Relaxed structures: Li4NH

In Li4NH, a fraction x of the N atoms was replaced by P. Every composition used one cell of 12 atoms with 2 of these sites, and the atoms and the lattice relaxed.

Li4NH (I41/a), relaxed in vdW-DF2 (SIESTA):
{"group": "I4_1/a", "origin": 2, "cell": {"a": 4.914, "c": 10.121}, "sites": [["H", "4b", 0, 0.25, 0.625], ["Li", "16f", 0.1826, 0.0454, 0.289], ["N", "4a", 0, 0.25, 0.125]]}

Li8PNH2 (I-4), relaxed in vdW-DF2 (SIESTA):
{"group": "I-4", "cell": {"a": 5.169, "c": 11.194}, "sites": [["H", "2a", 0, 0, 0], ["H", "2c", 0, 0.5, 0.25], ["Li", "8g", 0.1333, 0.2864, 0.9129], ["Li", "8g", 0.1854, 0.797, 0.3173], ["N", "2d", 0, 0.5, 0.75], ["P", "2b", 0, 0, 0.5]]}

Li4PH (I41/a), relaxed in vdW-DF2 (SIESTA):
{"group": "I4_1/a", "origin": 2, "cell": {"a": 5.362, "c": 12.215}, "sites": [["H", "4b", 0, 0.25, 0.625], ["Li", "16f", 0.135, 0.0271, 0.2988], ["P", "4a", 0, 0.25, 0.125]]}
